Relaxed structures: Ga4SeS3

The amount of Zn in Ga4SeS3 was varied, by putting it in place of one Ga atom (site 4 of 4) in cells of 32 and 8 atoms. In each cell the atoms and the lattice relaxed.

Zn substituting for Ga (site 4 of 4) in Ga4SeS3 (P3m1), 25% Zn, relaxed in PBE+D3(BJ) (VASP):
8
Lattice="3.7034 0 0 -1.8517 3.2072 0 0 0 14.9614" pbc="T T T"
S 1.852 1.069 1.717
Zn 0 2.138 2.38
Ga 0 2.138 4.886
S 1.852 1.069 5.923
S 0 2.138 8.93
Ga 1.852 1.069 9.971
Ga 1.852 1.069 12.418
Se 0 2.138 13.62
